Relaxed structures: Ti2Nb3Ru5

Films of Ti2Nb3Ru5 with (100) faces were cut to different thicknesses. Each has the bulk's composition, and bare surfaces. Indices refer to the conventional cell of the ordered crystal (C2/m). On the cubic axes of the simpler crystal in which Ti and Nb aren't told apart, (100) is of the type {211}. The in-plane lattice was held at the bulk's, and all atoms relaxed.

Ti2Nb3Ru5 (C2/m), relaxed in PBEsol:
{"group": "C2/m", "cell": {"a": 13.599, "b": 4.316, "c": 5.351, "beta": 108.17}, "sites": [["Nb", "2c", 0, 0, 0.5], ["Nb", "4i", 0.0948, 0.5, 0.8684], ["Ru", "2a", 0, 0, 0], ["Ru", "4i", 0.1129, 0.5, 0.3873], ["Ru", "4i", 0.2028, 0, 0.7995], ["Ti", "4i", 0.199, 0, 0.2924]]}

The (100) surface of Ti2Nb3Ru5 (C2/m), 6.5 Å film, relaxed in r2SCAN:
10
Lattice="5.3755 0 0 0 4.3499 0 0 0 18.2406" pbc="T T F"
Ti 2.36 2.175 6.623
Ru 4.943 2.175 6.771
Nb 4.165 0 7.7
Ru 1.589 0 7.898
Nb 0.548 2.175 9.12
Ru 3.236 2.175 9.12
Ru 4.882 0 10.343
Nb 2.307 0 10.541
Ru 1.529 2.175 11.47
Ti 4.112 2.175 11.618

The (100) surface of Ti2Nb3Ru5 (C2/m), 6.5 Å film, relaxed in PBEsol:
10
Lattice="5.3506 0 0 0 4.3157 0 0 0 18.2406" pbc="T T F"
Ti 2.356 2.158 6.638
Ru 4.968 2.158 6.773
Nb 4.162 0 7.711
Ru 1.59 0 7.898
Nb 0.545 2.158 9.12
Ru 3.221 2.158 9.12
Ru 4.851 0 10.342
Nb 2.28 0 10.529
Ru 1.473 2.158 11.468
Ti 4.085 2.158 11.603

The (100) surface of Ti2Nb3Ru5 (C2/m), 12.9 Å film, relaxed in r2SCAN:
20
Lattice="5.3755 0 0 0 4.3499 0 0 0 24.7011" pbc="T T F"
Ti 2.21 2.175 6.616
Ru 4.926 2.175 6.775
Nb 4.017 0 7.661
Ru 1.453 0 7.885
Nb 0.358 2.175 9.074
Ru 3.062 2.175 9.183
Nb 2.177 0 10.428
Ru 4.836 0 10.426
Ru 1.253 2.175 11.728
Ti 3.976 2.175 11.731
Ti 0.356 0 12.97
Ru 3.079 0 12.973
Nb 2.154 2.175 14.273
Ru 4.871 2.175 14.275
Ru 1.269 0 15.518
Nb 3.974 0 15.627
Ru 2.879 2.175 16.816
Nb 0.315 2.175 17.04
Ru 4.781 0 17.926
Ti 2.122 0 18.085

The (100) surface of Ti2Nb3Ru5 (C2/m), 12.9 Å film, relaxed in PBEsol:
20
Lattice="5.3506 0 0 0 4.3157 0 0 0 24.7011" pbc="T T F"
Ti 2.238 2.158 6.656
Ru 4.945 2.158 6.798
Nb 4.028 0 7.708
Ru 1.463 0 7.889
Nb 0.378 2.158 9.104
Ru 3.067 2.158 9.194
Nb 2.166 0 10.441
Ru 4.816 0 10.436
Ru 1.242 2.158 11.736
Ti 3.955 2.158 11.735
Ti 0.357 0 12.966
Ru 3.07 0 12.965
Nb 2.145 2.158 14.26
Ru 4.846 2.158 14.265
Ru 1.245 0 15.507
Nb 3.934 0 15.597
Ru 2.849 2.158 16.812
Nb 0.283 2.158 16.993
Ru 4.717 0 17.903
Ti 2.074 0 18.046

The (100) surface of Ti2Nb3Ru5 (C2/m), 19.4 Å film, relaxed in r2SCAN:
30
Lattice="5.3755 0 0 0 4.3499 0 0 0 31.1616" pbc="T T F"
Ti 2.346 2.175 6.58
Ru 5.008 2.175 6.748
Nb 4.15 0 7.628
Ru 1.585 0 7.849
Nb 0.517 2.175 9.049
Ru 3.219 2.175 9.117
Nb 2.331 0 10.408
Ru 4.999 0 10.369
Ru 1.45 2.175 11.658
Ti 4.137 2.175 11.715
Ru 3.25 0 12.877
Ti 0.56 0 13.031
Ru 5.017 2.175 14.061
Nb 2.365 2.175 14.409
Ru 1.096 0 15.581
Nb 3.784 0 15.581
Nb 5.203 2.175 16.753
Ru 2.55 2.175 17.101
Ti 1.632 0 18.131
Ru 4.317 0 18.285
Ti 3.43 2.175 19.447
Ru 0.742 2.175 19.504
Ru 2.569 0 20.792
Nb 5.236 0 20.754
Ru 4.348 2.175 22.044
Nb 1.674 2.175 22.112
Ru 0.607 0 23.313
Nb 3.417 0 23.534
Ru 2.56 2.175 24.414
Ti 5.221 2.175 24.581

The (100) surface of Ti2Nb3Ru5 (C2/m), 19.4 Å film, relaxed in PBEsol:
30
Lattice="5.3506 0 0 0 4.3157 0 0 0 31.1616" pbc="T T F"
Ti 2.358 2.158 6.648
Ru 5.012 2.158 6.796
Nb 4.148 0 7.699
Ru 1.581 0 7.881
Nb 0.524 2.158 9.101
Ru 3.209 2.158 9.156
Nb 2.311 0 10.443
Ru 4.968 0 10.407
Ru 1.436 2.158 11.695
Ti 4.113 2.158 11.735
Ru 3.236 0 12.9
Ti 0.553 0 13.045
Ru 4.986 2.158 14.08
Nb 2.342 2.158 14.403
Ru 1.091 0 15.581
Nb 3.766 0 15.581
Nb 5.191 2.158 16.758
Ru 2.546 2.158 17.081
Ti 1.629 0 18.117
Ru 4.297 0 18.262
Ti 3.42 2.158 19.426
Ru 0.746 2.158 19.466
Nb 5.221 0 20.719
Ru 2.564 0 20.754
Ru 4.323 2.158 22.006
Nb 1.657 2.158 22.06
Ru 0.601 0 23.281
Nb 3.384 0 23.462
Ru 2.521 2.158 24.365
Ti 5.174 2.158 24.514
